Relaxed structures: HfTe2

A uniaxial stress strained HfTe2 along [11-20]. Positive strain is tensile. The atoms and the rest of the lattice relaxed, so that the only stress is the imposed one.

HfTe2 (P-3m1), relaxed in r2SCAN+D3(BJ) (VASP):
{"group": "P-3m1", "cell": {"a": 3.967, "c": 6.758}, "sites": [["Hf", "1a", 0, 0, 0], ["Te", "2d", "1/3", "2/3", 0.2578]]}

HfTe2 (P-3m1), -1.6% uniaxial strain along [11-20], relaxed in r2SCAN+D3(BJ) (VASP):
{"group": "C2/m", "cell": {"a": 6.891, "b": 3.903, "c": 6.78, "beta": 90.33}, "sites": [["Hf", "2a", 0, 0, 0], ["Te", "4i", 0.1669, 0.5, 0.7414]]}

HfTe2 (P-3m1), -1.6% uniaxial strain along [11-20], relaxed in rev-vdW-DF2 (VASP):
{"group": "C2/m", "cell": {"a": 6.825, "b": 3.867, "c": 6.703, "beta": 90.35}, "sites": [["Hf", "2a", 0, 0, 0], ["Te", "4i", 0.1669, 0.5, 0.7328]]}

HfTe2 (P-3m1), -1.6% uniaxial strain along [11-20], relaxed in LDA (SIESTA):
{"group": "C2/m", "cell": {"a": 6.701, "b": 3.794, "c": 6.518, "beta": 90.36}, "sites": [["Hf", "2a", 0, 0, 0], ["Te", "4i", 0.1669, 0.5, 0.7271]]}

HfTe2 (P-3m1), -0.8% uniaxial strain along [11-20], relaxed in r2SCAN+D3(BJ) (VASP):
{"group": "C2/m", "cell": {"a": 6.881, "b": 3.935, "c": 6.769, "beta": 90.18}, "sites": [["Hf", "2a", 0, 0, 0], ["Te", "4i", 0.1667, 0.5, 0.7418]]}

HfTe2 (P-3m1), -0.8% uniaxial strain along [11-20], relaxed in rev-vdW-DF2 (VASP):
{"group": "C2/m", "cell": {"a": 6.816, "b": 3.898, "c": 6.69, "beta": 90.17}, "sites": [["Hf", "2a", 0, 0, 0], ["Te", "4i", 0.1668, 0.5, 0.7332]]}

HfTe2 (P-3m1), -0.8% uniaxial strain along [11-20], relaxed in LDA (SIESTA):
{"group": "C2/m", "cell": {"a": 6.69, "b": 3.825, "c": 6.506, "beta": 90.18}, "sites": [["Hf", "2a", 0, 0, 0], ["Te", "4i", 0.1668, 0.5, 0.7274]]}

HfTe2 (P-3m1), +0.8% uniaxial strain along [11-20], relaxed in r2SCAN+D3(BJ) (VASP):
{"group": "C2/m", "cell": {"a": 6.862, "b": 3.999, "c": 6.744, "beta": 90.17}, "sites": [["Hf", "2a", 0, 0, 0], ["Te", "4i", 0.1666, 0.5, 0.2574]]}

HfTe2 (P-3m1), +0.8% uniaxial strain along [11-20], relaxed in rev-vdW-DF2 (VASP):
{"group": "C2/m", "cell": {"a": 6.797, "b": 3.961, "c": 6.669, "beta": 90.17}, "sites": [["Hf", "2a", 0, 0, 0], ["Te", "4i", 0.1665, 0.5, 0.2658]]}

HfTe2 (P-3m1), +0.8% uniaxial strain along [11-20], relaxed in LDA (SIESTA):
{"group": "C2/m", "cell": {"a": 6.667, "b": 3.886, "c": 6.483, "beta": 90.16}, "sites": [["Hf", "2a", 0, 0, 0], ["Te", "4i", 0.1665, 0.5, 0.2718]]}

HfTe2 (P-3m1), +1.6% uniaxial strain along [11-20], relaxed in r2SCAN+D3(BJ) (VASP):
{"group": "C2/m", "cell": {"a": 6.852, "b": 4.03, "c": 6.731, "beta": 90.33}, "sites": [["Hf", "2a", 0, 0, 0], ["Te", "4i", 0.1665, 0.5, 0.2571]]}

HfTe2 (P-3m1), +1.6% uniaxial strain along [11-20], relaxed in rev-vdW-DF2 (VASP):
{"group": "C2/m", "cell": {"a": 6.787, "b": 3.993, "c": 6.656, "beta": 90.34}, "sites": [["Hf", "2a", 0, 0, 0], ["Te", "4i", 0.1664, 0.5, 0.2655]]}

HfTe2 (P-3m1), +1.6% uniaxial strain along [11-20], relaxed in LDA (GPAW):
{"group": "C2/m", "cell": {"a": 6.608, "b": 3.888, "c": 6.451, "beta": 90.33}, "sites": [["Hf", "2a", 0, 0, 0], ["Te", "4i", 0.1663, 0.5, 0.2732]]}

HfTe2 (P-3m1), +1.6% uniaxial strain along [11-20], other dimensions held, relaxed in r2SCAN+D3(BJ) (VASP):
{"group": "C2/m", "cell": {"a": 6.871, "b": 4.03, "c": 6.757, "beta": 90.0}, "sites": [["Hf", "2a", 0, 0, 0], ["Te", "4i", 0.1654, 0.5, 0.7441]]}

HfTe2 (P-3m1), +1.6% uniaxial strain along [11-20], other dimensions held, relaxed in rev-vdW-DF2 (VASP):
{"group": "C2/m", "cell": {"a": 6.806, "b": 3.993, "c": 6.679, "beta": 90.0}, "sites": [["Hf", "2a", 0, 0, 0], ["Te", "4i", 0.1653, 0.5, 0.7356]]}

HfTe2 (P-3m1), +1.6% uniaxial strain along [11-20], other dimensions held, relaxed in LDA (SIESTA):
{"group": "C2/m", "cell": {"a": 6.678, "b": 3.917, "c": 6.495, "beta": 90.0}, "sites": [["Hf", "2a", 0, 0, 0], ["Te", "4i", 0.1653, 0.5, 0.7298]]}
